Relaxed structures: In2AsSb

Hydrostatic pressure was applied to In2AsSb. The atoms and the lattice relaxed at each pressure.

In2AsSb (R3m), relaxed in rMS-RPBEl (VASP):
{"group": "R3m", "cell": {"a": 4.509, "c": 22.124}, "sites": [["As", "3a", 0, 0, 0.1252], ["In", "3a", 0, 0, 0.0046], ["In", "3a", 0, 0, 0.4956], ["Sb", "3a", 0, 0, 0.6245]]}

In2AsSb (R3m), relaxed in r2SCAN+D3(BJ) (VASP):
{"group": "R3m", "cell": {"a": 4.457, "c": 21.865}, "sites": [["As", "3a", 0, 0, 0.8746], ["In", "3a", 0, 0, 0.5047], ["In", "3a", 0, 0, 0.9951], ["Sb", "3a", 0, 0, 0.3757]]}

In2AsSb (R3m), at 2 GPa, relaxed in r2SCAN (VASP):
{"group": "R3m", "cell": {"a": 4.425, "c": 21.714}, "sites": [["As", "3a", 0, 0, 0.1255], ["In", "3a", 0, 0, 0.005], ["In", "3a", 0, 0, 0.4952], ["Sb", "3a", 0, 0, 0.6242]]}

In2AsSb (R3m), at 2 GPa, relaxed in PBEsol (VASP):
{"group": "R3m", "cell": {"a": 4.403, "c": 21.615}, "sites": [["As", "3a", 0, 0, 0.8743], ["In", "3a", 0, 0, 0.5048], ["In", "3a", 0, 0, 0.9949], ["Sb", "3a", 0, 0, 0.3759]]}

In2AsSb (R3m), at 2 GPa, relaxed in rMS-RPBEl (VASP):
{"group": "R3m", "cell": {"a": 4.447, "c": 21.81}, "sites": [["As", "3a", 0, 0, 0.1255], ["In", "3a", 0, 0, 0.0049], ["In", "3a", 0, 0, 0.4953], ["Sb", "3a", 0, 0, 0.6243]]}

In2AsSb (R3m), at 4 GPa, relaxed in r2SCAN (VASP):
{"group": "R3m", "cell": {"a": 4.377, "c": 21.495}, "sites": [["As", "3a", 0, 0, 0.8743], ["In", "3a", 0, 0, 0.5049], ["In", "3a", 0, 0, 0.9948], ["Sb", "3a", 0, 0, 0.376]]}

In2AsSb (R3m), at 4 GPa, relaxed in PBEsol (VASP):
{"group": "R3m", "cell": {"a": 4.354, "c": 21.391}, "sites": [["As", "3a", 0, 0, 0.8742], ["In", "3a", 0, 0, 0.5049], ["In", "3a", 0, 0, 0.9948], ["Sb", "3a", 0, 0, 0.3762]]}

In2AsSb (R3m), at 4 GPa, relaxed in rMS-RPBEl (VASP):
{"group": "R3m", "cell": {"a": 4.394, "c": 21.573}, "sites": [["As", "3a", 0, 0, 0.8743], ["In", "3a", 0, 0, 0.5047], ["In", "3a", 0, 0, 0.995], ["Sb", "3a", 0, 0, 0.376]]}

In2AsSb (R3m), at 6 GPa, relaxed in r2SCAN (VASP):
{"group": "R3m", "cell": {"a": 4.335, "c": 21.305}, "sites": [["As", "3a", 0, 0, 0.8741], ["In", "3a", 0, 0, 0.505], ["In", "3a", 0, 0, 0.9947], ["Sb", "3a", 0, 0, 0.3762]]}

In2AsSb (R3m), at 6 GPa, relaxed in PBEsol (VASP):
{"group": "R3m", "cell": {"a": 4.312, "c": 21.199}, "sites": [["As", "3a", 0, 0, 0.874], ["In", "3a", 0, 0, 0.505], ["In", "3a", 0, 0, 0.9946], ["Sb", "3a", 0, 0, 0.3764]]}

In2AsSb (R3m), at 6 GPa, relaxed in rMS-RPBEl (VASP):
{"group": "R3m", "cell": {"a": 4.348, "c": 21.371}, "sites": [["As", "3a", 0, 0, 0.1258], ["In", "3a", 0, 0, 0.0051], ["In", "3a", 0, 0, 0.4952], ["Sb", "3a", 0, 0, 0.6238]]}

In2AsSb (R3m), at 6 GPa, relaxed in r2SCAN+D3(BJ) (VASP):
{"group": "R3m", "cell": {"a": 4.316, "c": 21.221}, "sites": [["As", "3a", 0, 0, 0.126], ["In", "3a", 0, 0, 0.0054], ["In", "3a", 0, 0, 0.495], ["Sb", "3a", 0, 0, 0.6237]]}
